Relaxed structures: VO

In VO, one V atom in 16 was replaced by Ti, Cr or Mo. All runs used one cell of 32 atoms, in which the atoms and the lattice relaxed.

VO (R-3m), spin-polarized, relaxed in PBE (Quantum ESPRESSO):
{"group": "R-3m", "cell": {"a": 3.192, "c": 6.535}, "sites": [["O", "3b", 0, 0, 0.5], ["V", "3a", 0, 0, 0]]}

Ti substituting for V in VO (R-3m), 1 in 16, spin-polarized, relaxed in PBE (Quantum ESPRESSO):
{"group": "R-3m", "cell": {"a": 6.374, "c": 26.276}, "sites": [["O", "6c", 0, 0, 0.125], ["O", "6c", 0, 0, 0.3747], ["O", "18h", 0.002, 0.501, 0.1254], ["O", "18h", 0.0076, 0.5038, 0.3762], ["Ti", "3a", 0, 0, 0], ["V", "3b", 0, 0, 0.5], ["V", "6c", 0, 0, 0.2484], ["V", "9d", 0, 0.5, 0.5], ["V", "9e", 0, 0.5, 0], ["V", "18h", 0.0003, 0.5002, 0.7496]]}

Cr substituting for V in VO (R-3m), 1 in 16, spin-polarized, relaxed in PBE (Quantum ESPRESSO):
{"group": "C2/m", "cell": {"a": 11.122, "b": 6.347, "c": 9.555, "beta": 113.64}, "sites": [["Cr", "2a", 0, 0, 0], ["O", "4i", 0.1209, 0.5, 0.3763], ["O", "4i", 0.1241, 0, 0.3739], ["O", "4i", 0.1251, 0.5, 0.8755], ["O", "4i", 0.1374, 0, 0.8626], ["O", "8j", 0.1218, 0.2437, 0.1232], ["O", "8j", 0.1261, 0.2499, 0.6239], ["V", "2b", 0, 0.5, 0], ["V", "2c", 0, 0, 0.5], ["V", "2d", 0, 0.5, 0.5], ["V", "4e", 0.25, 0.25, 0], ["V", "4f", 0.25, 0.25, 0.5], ["V", "4i", 0.2449, 0.5, 0.2553], ["V", "4i", 0.2493, 0.5, 0.7482], ["V", "8j", 0.0041, 0.2468, 0.7505]]}

Mo substituting for V in VO (R-3m), 1 in 16, spin-polarized, relaxed in PBE (Quantum ESPRESSO):
{"group": "R-3m", "cell": {"a": 6.395, "c": 26.181}, "sites": [["Mo", "3a", 0, 0, 0], ["O", "6c", 0, 0, 0.1248], ["O", "6c", 0, 0, 0.3746], ["O", "18h", 0.0038, 0.5019, 0.1247], ["O", "18h", 0.01, 0.505, 0.376], ["V", "3b", 0, 0, 0.5], ["V", "6c", 0, 0, 0.2469], ["V", "9d", 0, 0.5, 0.5], ["V", "9e", 0, 0.5, 0], ["V", "18h", 0.0012, 0.5006, 0.7493]]}
